SrSbAs (P3m1)

This crystal was derived from BaSbAs (P3m1) by replacing Ba by Sr.

The geometry is from r2SCAN (our DFT code, 500 eV cutoff) under symmetry constraints. Values from PBEsol (our DFT code) follow a separate relaxation.

Computing times, on virtual CPUs of a shared AMD EPYC server
Method | k-points | One run
r2SCAN (our DFT code) | 9×9×8 | 46 s on 1 CPU
r2SCAN (VASP) | 9×9×8 | not given
PBEsol (our DFT code) | 9×9×8 | 30 s on 1 CPU
TASK (VASP) | 9×9×8 | not given
r2SCAN+D3(BJ) (our DFT code) | 9×9×8 | 34 s on 1 CPU
HSE06 (our DFT code) | 7×7×7 | 59 s on 2 CPUs
HSEsol (our DFT code) | 7×7×7 | 66 s on 2 CPUs
One run is the wall time to compute the 3-atom cell from scratch, at fixed geometry with those k-points, plus any analysis of its bands, orbitals and charges, which differs between methods.

A machine-learned potential finds that this structure, once disturbed, distorts and gains at least 74 meV per atom. The plasma energy is the unscreened one, from the bands' slopes on the Fermi surface, which was sampled on a fine grid of its own, and not on the k-mesh. It is not the plasmon's energy, which is shifted by transitions between bands. Among metals that have been measured, Drude fits to optical data mostly come within 10% of such values for simple and noble metals. They are up to about 40% lower for transition metals and their compounds, and lower still for strongly correlated ones. The mean over directions is a root mean square, and can be far from the value in any one direction: here the values in the basal plane and along c differ by a factor of up to 3.5. The product ρλ of resistivity and mean free path follows from the Fermi surface alone, which was sampled on a fine grid of its own, and not on the k-mesh. It assumes one mean free path λ for all electrons, and gives neither ρ nor λ by itself. The smaller it is, the less resistivity a thin film's or wire's surfaces add. As a guide to real films it is rough: among metals that have been measured, fits to resistivity against thickness match it for some, and are larger for most, at times tenfold. The mean over directions is a harmonic one, and can be far from the value in any one direction: here the values in the basal plane and along c differ by a factor of up to 7.8.

data_SrSbAs
_symmetry_space_group_name_H-M 'P3m1'
_symmetry_Int_Tables_number 156
_cell_length_a 4.796
_cell_length_b 4.796
_cell_length_c 4.541
_cell_angle_alpha 90
_cell_angle_beta 90
_cell_angle_gamma 120
loop_
_atom_site_label
_atom_site_fract_x
_atom_site_fract_y
_atom_site_fract_z
As1 0.6667 0.3333 0.5639
Sb1 0.3333 0.6667 0.4612
Sr1 0 0 0.997

At 0 K, local-orbital optB88-vdW in the program SIESTA finds no imaginary vibration at the zone centre. The machine-learned potential SevenNet-l3i5 relaxes the crystal into a higher symmetry, or very nearly so.

Method | Formation energy (eV/atom) | Volume per atom (Å³) | Drude plasma energy (mean over directions), in eV | Resistivity times mean free path, ρλ (mean over directions), in 10⁻¹⁶ Ω m²
r2SCAN | −0.692 | 30.15 | 2.83 | 52.8
PBEsol | −0.604 | 28.89 | 2.86 | 50.3

It has no band gap in r2SCAN, and the states at the Fermi level are mainly Sb p and As p. It has none in HSE06 or HSEsol either.